Relaxed structures: KAlTi2O6

Films of KAlTi2O6 with (110) faces were cut to different thicknesses. Each has the bulk's composition, and bare surfaces. Indices refer to the conventional cell of the ordered crystal (Amm2). The in-plane lattice was held at the bulk's, and all atoms relaxed.

The (110) surface of KAlTi2O6 (Amm2), 4.3 Å film, relaxed in PBEsol (VASP):
20
Lattice="8.7768 0 0 0 8.5085 0 0 0 17.1167" pbc="T T F"
O 5.996 7.493 6.847
Ti 6.513 0.649 7.368
O 2.671 3.824 7.353
O 8.279 0.685 7.533
O 5.501 2.151 7.576
Al 6.826 6.141 7.599
O 8.549 6.458 7.67
O 5.913 4.672 7.848
K 2.373 6.427 8.077
Ti 4.11 3.55 8.168
Ti 8.279 7.805 8.949
K 1.239 2.173 9.04
O 6.476 0.418 9.268
O 3.84 2.204 9.446
Al 5.563 1.887 9.518
O 6.888 6.405 9.541
O 4.11 4.939 9.584
Ti 5.876 4.903 9.749
O 0.941 8.078 9.764
O 6.393 3.239 10.27

The (110) surface of KAlTi2O6 (Amm2), 6.4 Å film, relaxed in PBEsol (VASP):
30
Lattice="8.7768 0 0 0 8.5085 0 0 0 19.2553" pbc="T T F"
Ti 7.126 1.154 6.942
O 7.866 4.647 6.977
O 7.173 7.791 7.216
K 2.272 1.783 7.395
Al 6.878 5.908 7.499
O 5.125 5.755 7.562
O 5.75 1.7 7.803
O 8.48 1.289 7.994
O 2.861 4.063 8.04
Ti 4.128 4.906 8.768
Ti 7.957 8.105 9.071
O 3.83 0.622 9.259
O 7.332 6.298 9.298
Al 5.339 1.692 9.628
O 5.339 3.621 9.628
K 0.95 4.842 9.628
O 0.95 7.958 9.628
O 6.848 0.622 9.996
O 3.346 6.298 9.957
Ti 2.721 8.105 10.184
Ti 6.55 4.906 10.488
O 7.817 4.063 11.215
O 2.198 1.289 11.261
O 4.928 1.7 11.452
O 5.553 5.755 11.693
Al 3.799 5.908 11.756
K 8.406 1.783 11.861
O 3.505 7.791 12.039
Ti 3.552 1.154 12.313
O 2.812 4.647 12.279
